Relaxed structures: MoSi

In MoSi, every Si atom was replaced by Al, Ti, V or Ge. Each began in the structure of MoSi, and the atoms and the lattice relaxed within its symmetry.

MoSi (Pm-3m), relaxed in MS2 (GPAW):
{"group": "Pm-3m", "cell": {"a": 3.029}, "sites": [["Mo", "1a", 0, 0, 0], ["Si", "1b", 0.5, 0.5, 0.5]]}

MoSi (Pm-3m), relaxed in HSEsol (our DFT code):
{"group": "Pm-3m", "cell": {"a": 3.002}, "sites": [["Mo", "1a", 0, 0, 0], ["Si", "1b", 0.5, 0.5, 0.5]]}

MoAl (Pm-3m), unstable to distortion according to a learned potential, relaxed in r2SCAN (our DFT code):
{"group": "Pm-3m", "cell": {"a": 3.111}, "sites": [["Al", "1b", 0.5, 0.5, 0.5], ["Mo", "1a", 0, 0, 0]]}

MoAl (Pm-3m), unstable to distortion according to a learned potential, relaxed in PBEsol (VASP):
{"group": "Pm-3m", "cell": {"a": 3.101}, "sites": [["Al", "1b", 0.5, 0.5, 0.5], ["Mo", "1a", 0, 0, 0]]}

MoAl (Pm-3m), unstable to distortion according to a learned potential, relaxed in LDA (GPAW):
{"group": "Pm-3m", "cell": {"a": 3.077}, "sites": [["Al", "1b", 0.5, 0.5, 0.5], ["Mo", "1a", 0, 0, 0]]}

MoAl (Pm-3m), unstable to distortion according to a learned potential, relaxed in TM (VASP):
{"group": "Pm-3m", "cell": {"a": 3.105}, "sites": [["Al", "1b", 0.5, 0.5, 0.5], ["Mo", "1a", 0, 0, 0]]}

MoAl (Pm-3m), unstable to distortion according to a learned potential, relaxed in MS2 (GPAW):
{"group": "Pm-3m", "cell": {"a": 3.109}, "sites": [["Al", "1b", 0.5, 0.5, 0.5], ["Mo", "1a", 0, 0, 0]]}

MoAl (Pm-3m), unstable to distortion according to a learned potential, relaxed in HSE06 (our DFT code):
{"group": "Pm-3m", "cell": {"a": 3.098}, "sites": [["Al", "1b", 0.5, 0.5, 0.5], ["Mo", "1a", 0, 0, 0]]}

MoAl (Pm-3m), unstable to distortion according to a learned potential, relaxed in HSEsol (our DFT code):
{"group": "Pm-3m", "cell": {"a": 3.081}, "sites": [["Al", "1b", 0.5, 0.5, 0.5], ["Mo", "1a", 0, 0, 0]]}

MoTi (Pm-3m), relaxed in TM (VASP):
{"group": "Pm-3m", "cell": {"a": 3.15}, "sites": [["Mo", "1a", 0, 0, 0], ["Ti", "1b", 0.5, 0.5, 0.5]]}

MoTi (Pm-3m), relaxed in HSE06 (our DFT code):
{"group": "Pm-3m", "cell": {"a": 3.142}, "sites": [["Mo", "1a", 0, 0, 0], ["Ti", "1b", 0.5, 0.5, 0.5]]}

MoTi (Pm-3m), relaxed in HSEsol (our DFT code):
{"group": "Pm-3m", "cell": {"a": 3.117}, "sites": [["Mo", "1a", 0, 0, 0], ["Ti", "1b", 0.5, 0.5, 0.5]]}

MoV (Pm-3m), relaxed in MS2 (GPAW):
{"group": "Pm-3m", "cell": {"a": 3.056}, "sites": [["Mo", "1a", 0, 0, 0], ["V", "1b", 0.5, 0.5, 0.5]]}

MoV (Pm-3m), relaxed in HSEsol (our DFT code):
{"group": "Pm-3m", "cell": {"a": 3.02}, "sites": [["Mo", "1a", 0, 0, 0], ["V", "1b", 0.5, 0.5, 0.5]]}

MoGe (Pm-3m), unstable to distortion according to a learned potential, relaxed in r2SCAN (our DFT code):
{"group": "Pm-3m", "cell": {"a": 3.107}, "sites": [["Ge", "1b", 0.5, 0.5, 0.5], ["Mo", "1a", 0, 0, 0]]}

MoGe (Pm-3m), unstable to distortion according to a learned potential, relaxed in PBEsol (VASP):
{"group": "Pm-3m", "cell": {"a": 3.092}, "sites": [["Ge", "1b", 0.5, 0.5, 0.5], ["Mo", "1a", 0, 0, 0]]}

MoGe (Pm-3m), unstable to distortion according to a learned potential, relaxed in LDA (GPAW):
{"group": "Pm-3m", "cell": {"a": 3.068}, "sites": [["Ge", "1b", 0.5, 0.5, 0.5], ["Mo", "1a", 0, 0, 0]]}

MoGe (Pm-3m), unstable to distortion according to a learned potential, relaxed in MS2 (GPAW):
{"group": "Pm-3m", "cell": {"a": 3.092}, "sites": [["Ge", "1b", 0.5, 0.5, 0.5], ["Mo", "1a", 0, 0, 0]]}

MoGe (Pm-3m), unstable to distortion according to a learned potential, relaxed in HSE06 (our DFT code):
{"group": "Pm-3m", "cell": {"a": 3.094}, "sites": [["Ge", "1b", 0.5, 0.5, 0.5], ["Mo", "1a", 0, 0, 0]]}

MoGe (Pm-3m), unstable to distortion according to a learned potential, relaxed in HSEsol (our DFT code):
{"group": "Pm-3m", "cell": {"a": 3.073}, "sites": [["Ge", "1b", 0.5, 0.5, 0.5], ["Mo", "1a", 0, 0, 0]]}

MoGe (Pm-3m), held on the lattice of MoSi, relaxed in r2SCAN (our DFT code):
{"group": "Pm-3m", "cell": {"a": 3.03}, "sites": [["Ge", "1b", 0.5, 0.5, 0.5], ["Mo", "1a", 0, 0, 0]]}

MoGe (Pm-3m), held on the lattice of MoSi, relaxed in PBEsol (VASP):
{"group": "Pm-3m", "cell": {"a": 3.022}, "sites": [["Ge", "1b", 0.5, 0.5, 0.5], ["Mo", "1a", 0, 0, 0]]}

MoGe (Pm-3m), held on the lattice of MoSi, relaxed in LDA (GPAW):
{"group": "Pm-3m", "cell": {"a": 3.004}, "sites": [["Ge", "1b", 0.5, 0.5, 0.5], ["Mo", "1a", 0, 0, 0]]}

MoGe (Pm-3m), held on the lattice of MoSi, relaxed in TM (VASP):
{"group": "Pm-3m", "cell": {"a": 3.026}, "sites": [["Ge", "1b", 0.5, 0.5, 0.5], ["Mo", "1a", 0, 0, 0]]}

MoGe (Pm-3m), held on the lattice of MoSi, relaxed in MS2 (GPAW):
{"group": "Pm-3m", "cell": {"a": 3.029}, "sites": [["Ge", "1b", 0.5, 0.5, 0.5], ["Mo", "1a", 0, 0, 0]]}

MoGe (Pm-3m), held on the lattice of MoSi, relaxed in HSE06 (our DFT code):
{"group": "Pm-3m", "cell": {"a": 3.019}, "sites": [["Ge", "1b", 0.5, 0.5, 0.5], ["Mo", "1a", 0, 0, 0]]}

MoGe (Pm-3m), held on the lattice of MoSi, relaxed in HSEsol (our DFT code):
{"group": "Pm-3m", "cell": {"a": 3.002}, "sites": [["Ge", "1b", 0.5, 0.5, 0.5], ["Mo", "1a", 0, 0, 0]]}
